Relaxed structures: RbLiCuAs

Biaxial strain was applied to RbLiCuAs in the (001) plane. Positive strain is tensile. Indices refer to the conventional cell of the ordered crystal (P21/m). The atoms and the rest of the lattice relaxed, so that the only stress is the imposed one.

RbLiCuAs (P21/m), relaxed in HSE06 (VASP):
{"group": "P2_1/m", "cell": {"a": 6.329, "b": 4.978, "c": 6.613, "beta": 93.55}, "sites": [["As", "2e", 0.2727, 0.25, 0.1656], ["Cu", "2a", 0, 0, 0], ["Li", "2e", 0.4014, 0.75, 0.062], ["Rb", "2e", 0.2337, 0.75, 0.5585]]}

RbLiCuAs (P21/m), relaxed in r2SCAN (VASP):
{"group": "P2_1/m", "cell": {"a": 6.361, "b": 4.929, "c": 6.534, "beta": 94.14}, "sites": [["As", "2e", 0.2742, 0.25, 0.1626], ["Cu", "2a", 0, 0, 0], ["Li", "2e", 0.3955, 0.75, 0.0608], ["Rb", "2e", 0.2295, 0.75, 0.5597]]}

RbLiCuAs (P21/m), +1% biaxial strain in the (001) plane, relaxed in HSE06 (VASP):
{"group": "P2_1/m", "cell": {"a": 6.395, "b": 5.027, "c": 6.555, "beta": 93.93}, "sites": [["As", "2e", 0.2731, 0.25, 0.1614], ["Cu", "2a", 0, 0, 0], ["Li", "2e", 0.399, 0.75, 0.0598], ["Rb", "2e", 0.2335, 0.75, 0.5567]]}

RbLiCuAs (P21/m), +1% biaxial strain in the (001) plane, relaxed in PBEsol (GPAW):
{"group": "P2_1/m", "cell": {"a": 6.338, "b": 4.981, "c": 6.443, "beta": 94.78}, "sites": [["As", "2e", 0.2749, 0.25, 0.1664], ["Cu", "2a", 0, 0, 0], ["Li", "2e", 0.3967, 0.75, 0.062], ["Rb", "2e", 0.2283, 0.75, 0.5576]]}

RbLiCuAs (P21/m), +1% biaxial strain in the (001) plane, relaxed in r2SCAN (VASP):
{"group": "P2_1/m", "cell": {"a": 6.428, "b": 4.978, "c": 6.461, "beta": 94.99}, "sites": [["As", "2e", 0.2758, 0.25, 0.1582], ["Cu", "2a", 0, 0, 0], ["Li", "2e", 0.3967, 0.75, 0.0609], ["Rb", "2e", 0.2278, 0.75, 0.5576]]}

RbLiCuAs (P21/m), +2% biaxial strain in the (001) plane, relaxed in HSE06 (VASP):
{"group": "P2_1/m", "cell": {"a": 6.458, "b": 5.077, "c": 6.503, "beta": 94.5}, "sites": [["As", "2e", 0.2745, 0.25, 0.1549], ["Cu", "2a", 0, 0, 0], ["Li", "2e", 0.3963, 0.75, 0.0612], ["Rb", "2e", 0.2331, 0.75, 0.5566]]}

RbLiCuAs (P21/m), +2% biaxial strain in the (001) plane, relaxed in PBEsol (GPAW):
{"group": "P2_1/m", "cell": {"a": 6.381, "b": 5.031, "c": 6.401, "beta": 95.46}, "sites": [["As", "2e", 0.1618, 0.75, 0.2761], ["Cu", "2a", 0, 0, 0], ["Li", "2e", 0.0619, 0.25, 0.3961], ["Rb", "2e", 0.4444, 0.75, 0.7728]]}

RbLiCuAs (P21/m), +2% biaxial strain in the (001) plane, relaxed in r2SCAN (VASP):
{"group": "P2_1/m", "cell": {"a": 6.401, "b": 5.027, "c": 6.492, "beta": 95.59}, "sites": [["As", "2e", 0.1525, 0.75, 0.2767], ["Cu", "2a", 0, 0, 0], ["Li", "2e", 0.0617, 0.25, 0.3959], ["Rb", "2e", 0.4438, 0.75, 0.7731]]}

RbLiCuAs (P21/m), +3% biaxial strain in the (001) plane, relaxed in HSE06 (VASP):
{"group": "P2_1/m", "cell": {"a": 6.439, "b": 5.127, "c": 6.521, "beta": 95.11}, "sites": [["As", "2e", 0.1515, 0.75, 0.275], ["Cu", "2a", 0, 0, 0], ["Li", "2e", 0.0588, 0.25, 0.3964], ["Rb", "2e", 0.4467, 0.75, 0.7673]]}

RbLiCuAs (P21/m), +3% biaxial strain in the (001) plane, relaxed in PBEsol (GPAW):
{"group": "P2_1/m", "cell": {"a": 6.321, "b": 5.08, "c": 6.464, "beta": 96.24}, "sites": [["As", "2e", 0.1566, 0.75, 0.2774], ["Cu", "2a", 0, 0, 0], ["Li", "2e", 0.0622, 0.25, 0.3958], ["Rb", "2e", 0.4465, 0.75, 0.774]]}

RbLiCuAs (P21/m), +3% biaxial strain in the (001) plane, relaxed in r2SCAN (VASP):
{"group": "P2_1/m", "cell": {"a": 6.344, "b": 5.076, "c": 6.556, "beta": 96.34}, "sites": [["As", "2e", 0.147, 0.75, 0.2776], ["Cu", "2a", 0, 0, 0], ["Li", "2e", 0.0595, 0.25, 0.3945], ["Rb", "2e", 0.4471, 0.75, 0.7739]]}

RbLiCuAs (P21/m), +3% biaxial strain in the (001) plane, other dimensions held, relaxed in HSE06 (VASP):
{"group": "P2_1/m", "cell": {"a": 6.522, "b": 5.127, "c": 6.611, "beta": 93.67}, "sites": [["As", "2e", 0.27, 0.25, 0.153], ["Cu", "2a", 0, 0, 0], ["Li", "2e", 0.3975, 0.75, 0.0568], ["Rb", "2e", 0.235, 0.75, 0.5555]]}

RbLiCuAs (P21/m), +3% biaxial strain in the (001) plane, other dimensions held, relaxed in PBEsol (GPAW):
{"group": "P2_1/m", "cell": {"a": 6.463, "b": 5.08, "c": 6.509, "beta": 94.28}, "sites": [["As", "2e", 0.2711, 0.25, 0.1572], ["Cu", "2a", 0, 0, 0], ["Li", "2e", 0.3921, 0.75, 0.0571], ["Rb", "2e", 0.231, 0.75, 0.5558]]}

RbLiCuAs (P21/m), +3% biaxial strain in the (001) plane, other dimensions held, relaxed in r2SCAN (VASP):
{"group": "P2_1/m", "cell": {"a": 6.532, "b": 5.076, "c": 6.555, "beta": 94.32}, "sites": [["As", "2e", 0.1489, 0.75, 0.2715], ["Cu", "2a", 0, 0, 0], ["Li", "2e", 0.0589, 0.25, 0.3934], ["Rb", "2e", 0.4424, 0.75, 0.7695]]}
